Cubic TiAuCuZn from first principles

This crystal was modelled from HfAuCuZn (F-43m) by replacing Hf by Ti.

Structure relaxed by r2SCAN in our DFT code. Relaxed separately: the hybrid HSE06 (our DFT code).

Computing times, on virtual CPUs of a shared AMD EPYC server
Method | k-points | One run
r2SCAN (our DFT code) | 10×10×10 | 32 s on 1 CPU
rMS-RPBEl (VASP) | 10×10×10 | not given
r2SCAN+SOC (our DFT code) | 10×10×10 | 2.5 min on 1 CPU
HSE06 (our DFT code) | 8×8×8 | 35 s on 4 CPUs
HSEsol (our DFT code) | 8×8×8 | 73 s on 2 CPUs
One run is the wall time to compute the 4-atom cell from scratch, at fixed geometry with those k-points, plus any analysis of its bands, orbitals and charges, which differs between methods.

The plasma energy is the unscreened one, from the bands' slopes on the Fermi surface, which was sampled on a fine grid of its own, and not on the k-mesh. It is not the plasmon's energy, which is shifted by transitions between bands. Among metals that have been measured, Drude fits to optical data mostly come within 10% of such values for simple and noble metals. They are up to about 40% lower for transition metals and their compounds, and lower still for strongly correlated ones. Spin-orbit coupling can matter with Au: in tests on metals with 5d elements, it lowered the plasma energy by 5% typically and 17% at most. The product ρλ of resistivity and mean free path follows from the Fermi surface alone, which was sampled on a fine grid of its own, and not on the k-mesh. It assumes one mean free path λ for all electrons, and gives neither ρ nor λ by itself. The smaller it is, the less resistivity a thin film's or wire's surfaces add. As a guide to real films it is rough: among metals that have been measured, fits to resistivity against thickness match it for some, and are larger for most, at times tenfold. Spin-orbit coupling can matter with Au: in tests on W and Pt, it raised ρλ by 10 to 25%. HSE06 tends to make a metal's bands too wide and its moments too large, so a GGA is often nearer to measurement.

Cubic, F-43m (No. 216), with a = 6.175 Å
Cu 4c (1/4, 1/4, 1/4)
Zn 4b (0, 0, 1/2)
Ti 4a (0, 0, 0)
Au 4d (1/4, 1/4, 3/4)

At 0 K, PBEsol in our DFT code finds an imaginary vibration in a supercell of 500 atoms, which may only come from too few k-points, though HSE06 finds no imaginary vibration at the zone centre.

Property | Method and value
Formation energy (eV/atom) | r2SCAN gives −0.282, HSE06 gives −0.272
Volume per atom (Å³) | r2SCAN gives 14.72, HSE06 gives 14.88
Drude plasma energy (mean over directions), in eV | r2SCAN gives 3.72
Resistivity times mean free path, ρλ (mean over directions), in 10⁻¹⁶ Ω m² | r2SCAN gives 15.9

It has no band gap in r2SCAN, and the states at the Fermi level are mainly Ti d. It has none in HSE06 or HSEsol either.